Computed properties of CdCoO2 (P4/nmm)

This crystal was built from CdO (Fm-3m) by making a 2 + 2 superlattice of Cd and Ca (001) planes, then replacing Ca by Co.

r2SCAN: meta-GGA DFT (our DFT code), gave the structure
HSE06: hybrid DFT (our DFT code), at the r2SCAN geometry
PBEsol: plane-wave DFT (our DFT code), relaxed for itself

Computing times, on virtual CPUs of a shared AMD EPYC server
Method | k-points | One run
r2SCAN (our DFT code) | 11×11×4 | 93 s on 1 CPU
r2SCAN (VASP) | 11×11×4 | not given
PBEsol (our DFT code) | 11×11×4 | 41 s on 1 CPU
r2SCAN (our DFT code, second run) | 11×11×4 | 98 s on 1 CPU
HSE06 (our DFT code) | 10×10×4 | 3.5 min on 12 CPUs
One run is the wall time to compute the 8-atom cell from scratch, at fixed geometry with those k-points, plus any analysis of its bands, orbitals and charges, which differs between methods.

A machine-learned potential finds that this structure, once disturbed, distorts and gains at least 66 meV per atom. HSE06 tends to make a metal's bands too wide and its moments too large, so a GGA is often nearer to measurement. The density of states is a broadened average over interpolated bands, and can be 20% or more from the value at the Fermi level itself. Bulk CdCoO2 was computed with parallel spins. At its relaxed geometry under PBEsol, the lower of two antiparallel starts ends about 105 meV per magnetic atom lower, so the moment, gap and stability given are not the ground state's.

The crystal is tetragonal (P4/nmm). Its primitive cell in extended XYZ format, in Å:
8
Lattice="3.1969 0 0 0 3.1969 0 0 0 8.897" pbc="T T T"
O 1.598 1.598 0.114
O 1.598 1.598 4.222
O 0 0 2.11
O 0 0 6.899
Co 0 0 0.174
Co 1.598 1.598 2.05
Cd 0 0 4.382
Cd 1.598 1.598 6.739

Formation energy (eV/atom): r2SCAN gives −1.026, PBEsol gives −0.706
Spin moment per atom (μB): r2SCAN gives 0.75, HSE06 gives 0.75, PBEsol gives 0.76
Volume per atom (Å³): r2SCAN gives 11.37, PBEsol gives 11.21
Density of states at E_F (states/eV per atom): r2SCAN gives 0.39, HSE06 gives 0.19, PBEsol gives 0.75
Highest phonon at Γ (cm⁻¹): PBEsol gives 522

It has no band gap in r2SCAN, and the states at the Fermi level are mainly Co d. It has none in HSE06 either. LDA in the program VASP disagrees on the density of states at E_F, giving 0.99 states/eV per atom.

At 0 K, PBEsol finds it unstable in this magnetic order.